Relaxed structures: ZrCoZnIn

One point defect at a time was put into ZrCoZnIn: In vacancy; C interstitial. The perfect cell has 32 atoms. Its lattice was held, and the atoms relaxed.

ZrCoZnIn (F-43m), relaxed in PBEsol:
{"group": "F-43m", "cell": {"a": 6.327}, "sites": [["Co", "4d", 0.25, 0.25, 0.75], ["In", "4b", 0, 0, 0.5], ["Zn", "4c", 0.25, 0.25, 0.25], ["Zr", "4a", 0, 0, 0]]}

A neutral In vacancy in ZrCoZnIn (F-43m), 32-atom cell, relaxed in r2SCAN:
{"group": "F-43m", "cell": {"a": 12.734}, "sites": [["Co", "16e", 0.1277, 0.1277, 0.1277], ["Co", "16e", 0.1288, 0.1288, 0.6288], ["In", "4c", 0.25, 0.25, 0.25], ["In", "24f", 0, 0, 0.2408], ["Zn", "16e", 0.1208, 0.1208, 0.3792], ["Zn", "16e", 0.1764, 0.1764, 0.8236], ["Zr", "4a", 0, 0, 0], ["Zr", "4b", 0, 0, 0.5], ["Zr", "24g", 0.0084, 0.25, 0.25]]}

A neutral In vacancy in ZrCoZnIn (F-43m), 32-atom cell, relaxed in PBEsol:
{"group": "F-43m", "cell": {"a": 12.654}, "sites": [["Co", "16e", 0.1276, 0.1276, 0.1276], ["Co", "16e", 0.1286, 0.1286, 0.6286], ["In", "4c", 0.25, 0.25, 0.25], ["In", "24f", 0, 0, 0.2407], ["Zn", "16e", 0.1207, 0.1207, 0.3793], ["Zn", "16e", 0.1757, 0.1757, 0.8243], ["Zr", "4a", 0, 0, 0], ["Zr", "4b", 0, 0, 0.5], ["Zr", "24g", 0.0085, 0.25, 0.25]]}

A neutral C interstitial in ZrCoZnIn (F-43m), 32-atom cell, spin-polarized, relaxed in r2SCAN:
33
Lattice="0 6.3672 6.3672 6.3672 0 6.3672 6.3672 6.3672 0" pbc="T T T"
Zn 1.593 1.589 1.547
Zn 4.823 4.775 1.568
In 3.202 3.256 3.087
In 6.364 6.354 3.146
Zr 3.232 0.04 3.2
Co 4.78 4.778 4.733
Zn 7.96 4.754 4.748
Zn 5.018 1.591 4.752
Zn 1.593 4.796 4.754
Zn 4.814 7.959 4.751
Co 7.631 7.959 4.751
C 9.412 7.959 4.752
Zr 3.232 3.144 6.303
In 3.199 6.38 6.331
Zr 6.328 6.363 6.348
In 6.379 3.2 6.359
In 9.569 6.294 6.416
In 6.364 9.564 6.357
Zr 6.395 12.705 6.373
Zn 4.76 4.776 7.935
Co 7.936 4.775 7.935
Co 11.147 7.941 7.938
Co 4.78 7.977 7.932
Co 7.966 11.143 7.935
Zn 7.96 7.963 7.956
In 6.379 6.351 9.51
Zr 9.56 6.368 9.527
In 9.566 9.538 9.539
Zr 6.395 9.58 9.498
Zr 12.695 9.556 9.522
Co 7.931 7.959 11.118
Co 11.147 11.14 11.136
Zr 9.56 9.55 12.71

A neutral C interstitial in ZrCoZnIn (F-43m), 32-atom cell, spin-polarized, relaxed in PBEsol:
33
Lattice="0 6.3268 6.3268 6.3268 0 6.3268 6.3268 6.3268 0" pbc="T T T"
Zn 1.583 1.575 1.55
Zn 4.779 4.745 1.557
In 3.182 3.233 3.07
In 6.325 6.312 3.124
Zn 5.035 1.581 4.722
Zn 7.91 4.738 4.713
Zn 1.583 4.753 4.727
Co 4.738 4.76 4.698
Zn 4.788 7.908 4.722
Co 7.618 7.908 4.721
C 9.404 7.909 4.721
Zr 3.225 3.126 6.265
In 6.342 3.193 6.332
In 3.163 6.342 6.287
Zr 6.283 6.32 6.309
In 6.325 9.506 6.318
Zr 6.356 12.617 6.339
In 9.508 6.257 6.373
Zn 4.706 4.745 7.884
Co 7.905 4.745 7.885
Co 4.738 7.932 7.87
Zn 7.91 7.916 7.892
Co 11.065 7.885 7.898
Co 7.896 11.072 7.885
In 6.341 6.298 9.437
Zr 6.355 9.526 9.43
Zr 9.493 6.338 9.478
Zr 3.225 6.365 9.504
In 9.49 9.474 9.482
Zr 12.609 9.497 9.46
Co 7.833 7.908 11.048
Co 11.065 11.058 11.071
Zr 9.493 9.479 12.618
